Relaxed structures: LaAl3C3

Biaxial strain was applied to LaAl3C3 in the (0001) plane. Positive strain is tensile. The atoms and the rest of the lattice relaxed, so that the only stress is the imposed one.

LaAl3C3 (P63/mmc), -2.4% biaxial strain in the (0001) plane, relaxed in PBEsol (VASP):
{"group": "P6_3/mmc", "cell": {"a": 3.39, "c": 18.025}, "sites": [["Al", "2d", "1/3", "2/3", 0.75], ["Al", "4f", "1/3", "2/3", 0.1382], ["C", "2c", "1/3", "2/3", 0.25], ["C", "4f", "1/3", "2/3", 0.6004], ["La", "2a", 0, 0, 0]]}

LaAl3C3 (P63/mmc), -1.2% biaxial strain in the (0001) plane, relaxed in PBEsol (VASP):
{"group": "P6_3/mmc", "cell": {"a": 3.431, "c": 17.927}, "sites": [["Al", "2d", "1/3", "2/3", 0.75], ["Al", "4f", "1/3", "2/3", 0.138], ["C", "2c", "1/3", "2/3", 0.25], ["C", "4f", "1/3", "2/3", 0.6002], ["La", "2a", 0, 0, 0]]}

LaAl3C3 (P63/mmc), +1.2% biaxial strain in the (0001) plane, relaxed in PBEsol (VASP):
{"group": "P6_3/mmc", "cell": {"a": 3.515, "c": 17.739}, "sites": [["Al", "2d", "1/3", "2/3", 0.75], ["Al", "4f", "1/3", "2/3", 0.1376], ["C", "2c", "1/3", "2/3", 0.25], ["C", "4f", "1/3", "2/3", 0.5997], ["La", "2a", 0, 0, 0]]}

LaAl3C3 (P63/mmc), +2.4% biaxial strain in the (0001) plane, relaxed in PBEsol (VASP):
{"group": "P6_3/mmc", "cell": {"a": 3.556, "c": 17.646}, "sites": [["Al", "2d", "1/3", "2/3", 0.75], ["Al", "4f", "1/3", "2/3", 0.1374], ["C", "2c", "1/3", "2/3", 0.25], ["C", "4f", "1/3", "2/3", 0.5995], ["La", "2a", 0, 0, 0]]}

LaAl3C3 (P63/mmc), +2.4% biaxial strain in the (0001) plane, other dimensions held, relaxed in PBEsol (VASP):
{"group": "P6_3/mmc", "cell": {"a": 3.556, "c": 17.832}, "sites": [["Al", "2d", "1/3", "2/3", 0.75], ["Al", "4f", "1/3", "2/3", 0.1376], ["C", "2c", "1/3", "2/3", 0.25], ["C", "4f", "1/3", "2/3", 0.5994], ["La", "2a", 0, 0, 0]]}
